Computed properties of Hf3PtSe8 (P-3m1)

The starting structure is that of HfSe2 (P-3m1), with 1/4 of the Hf replaced by Pt in one ordered arrangement.

How was it computed?
We optimised the atoms and lattice with plane-wave r2SCAN+D3(BJ) in VASP, keeping the symmetry. We then ran the hybrid HSE06+D3(BJ) (VASP) and optB86b-vdW (VASP) on the result. For comparison we relaxed it with rev-vdW-DF2 (Quantum ESPRESSO).

Computing times, on virtual CPUs of a shared AMD EPYC server
Method | k-points | One run
r2SCAN+D3(BJ) (VASP) | 10×10×2 | not given
r2SCAN+D3(BJ) (GPAW) | 10×10×2 | 15 min on 8 CPUs
rev-vdW-DF2 (Quantum ESPRESSO) | 10×10×2 | not given
optB86b-vdW (VASP) | 10×10×2 | not given
r2SCAN+rVV10 (VASP) | 10×10×2 | not given
HSE06+D3(BJ) (VASP) | 6×6×1 | not given
One run is the wall time to compute the 12-atom cell from scratch, at fixed geometry with those k-points, plus any analysis of its bands, orbitals and charges, which differs between methods.

Spin-orbit coupling is left out of the properties listed below, though the crystal holds Pt.

Where are the atoms?
data_Hf3PtSe8
_symmetry_space_group_name_H-M 'P-3m1'
_symmetry_Int_Tables_number 164
_cell_length_a 3.732
_cell_length_b 3.732
_cell_length_c 24.088
_cell_angle_alpha 90
_cell_angle_beta 90
_cell_angle_gamma 120
loop_
_atom_site_label
_atom_site_fract_x
_atom_site_fract_y
_atom_site_fract_z
Se1 0.6667 0.3333 0.1776
Se2 0.3333 0.6667 0.0538
Se3 0.6667 0.3333 0.4353
Se4 0.3333 0.6667 0.307
Hf1 0 0 0.2423
Hf2 0 0 0.5
Pt1 0 0 0

What does the calculation predict?
Property | r2SCAN+D3(BJ) | HSE06+D3(BJ) | rev-vdW-DF2 | optB86b-vdW
Band gap (eV) | 0.51 | 0.82 | 0.15 | 0.22
Formation energy (eV/atom) | −1.283 | n/a | −1.103 | n/a
Volume per atom (Å³) | 24.22 | n/a | 24.14 | n/a

In r2SCAN+D3(BJ) the gap is indirect; the valence edge is mainly Se p; the conduction edge is mainly Hf d.